Relaxed structures: W2Mo2SSe7

In W2Mo2SSe7, one W atom in 6 (site 2 of 2) was replaced by V, Nb or Bi. All runs used one cell of 36 atoms, in which the atoms and the lattice relaxed.

W2Mo2SSe7 (P3m1), relaxed in PBE+D3(BJ) (VASP):
{"group": "P3m1", "cell": {"a": 3.263, "c": 25.356}, "sites": [["Mo", "1a", 0, 0, 0.1268], ["Mo", "1b", "1/3", "2/3", 0.379], ["S", "1a", 0, 0, 0.4387], ["Se", "1a", 0, 0, 0.3122], ["Se", "1a", 0, 0, 0.8079], ["Se", "1a", 0, 0, 0.9414], ["Se", "1b", "1/3", "2/3", 0.0604], ["Se", "1b", "1/3", "2/3", 0.193], ["Se", "1b", "1/3", "2/3", 0.5551], ["Se", "1b", "1/3", "2/3", 0.6887], ["W", "1a", 0, 0, 0.6219], ["W", "1b", "1/3", "2/3", 0.8747]]}

V substituting for W (site 2 of 2) in W2Mo2SSe7 (P3m1), 1 in 6, spin-polarized, relaxed in PBE+D3(BJ) (VASP):
{"group": "P31m", "cell": {"a": 5.659, "c": 25.152}, "sites": [["Mo", "1a", 0, 0, 0.3795], ["Mo", "2b", "1/3", "2/3", 0.3795], ["Mo", "3c", 0, 0.6665, 0.1255], ["S", "3c", 0, 0.6667, 0.4395], ["Se", "1a", 0, 0, 0.0588], ["Se", "1a", 0, 0, 0.1922], ["Se", "1a", 0, 0, 0.5557], ["Se", "1a", 0, 0, 0.6899], ["Se", "2b", "1/3", "2/3", 0.0586], ["Se", "2b", "1/3", "2/3", 0.1922], ["Se", "2b", "1/3", "2/3", 0.5556], ["Se", "2b", "1/3", "2/3", 0.6901], ["Se", "3c", 0, 0.6667, 0.3121], ["Se", "3c", 0, 0.6733, 0.809], ["Se", "3c", 0, 0.6733, 0.9403], ["V", "1a", 0, 0, 0.8746], ["W", "2b", "1/3", "2/3", 0.8747], ["W", "3c", 0, 0.6665, 0.6228]]}

Nb substituting for W (site 2 of 2) in W2Mo2SSe7 (P3m1), 1 in 6, spin-polarized, relaxed in PBE+D3(BJ) (VASP):
{"group": "P31m", "cell": {"a": 5.677, "c": 25.197}, "sites": [["Mo", "1a", 0, 0, 0.3795], ["Mo", "2b", "1/3", "2/3", 0.3795], ["Mo", "3c", 0, 0.6668, 0.1263], ["Nb", "1a", 0, 0, 0.8747], ["S", "3c", 0, 0.6667, 0.4392], ["Se", "1a", 0, 0, 0.0597], ["Se", "1a", 0, 0, 0.1928], ["Se", "1a", 0, 0, 0.5551], ["Se", "1a", 0, 0, 0.6891], ["Se", "2b", "1/3", "2/3", 0.0598], ["Se", "2b", "1/3", "2/3", 0.1928], ["Se", "2b", "1/3", "2/3", 0.5552], ["Se", "2b", "1/3", "2/3", 0.689], ["Se", "3c", 0, 0.6614, 0.8073], ["Se", "3c", 0, 0.6615, 0.942], ["Se", "3c", 0, 0.6667, 0.3124], ["W", "2b", "1/3", "2/3", 0.8747], ["W", "3c", 0, 0.6668, 0.622]]}

Bi substituting for W (site 2 of 2) in W2Mo2SSe7 (P3m1), 1 in 6, relaxed in PBE+D3(BJ) (VASP):
{"group": "P31m", "cell": {"a": 5.759, "c": 25.257}, "sites": [["Bi", "1a", 0, 0, 0.8746], ["Mo", "1a", 0, 0, 0.3789], ["Mo", "2b", "1/3", "2/3", 0.3789], ["Mo", "3c", 0, 0.6671, 0.1276], ["S", "3c", 0, 0.6667, 0.438], ["Se", "1a", 0, 0, 0.0613], ["Se", "1a", 0, 0, 0.1933], ["Se", "1a", 0, 0, 0.555], ["Se", "1a", 0, 0, 0.6878], ["Se", "2b", "1/3", "2/3", 0.0621], ["Se", "2b", "1/3", "2/3", 0.1932], ["Se", "2b", "1/3", "2/3", 0.555], ["Se", "2b", "1/3", "2/3", 0.687], ["Se", "3c", 0, 0.6228, 0.8045], ["Se", "3c", 0, 0.6234, 0.9451], ["Se", "3c", 0, 0.6667, 0.3126], ["W", "2b", "1/3", "2/3", 0.8748], ["W", "3c", 0, 0.6671, 0.6212]]}
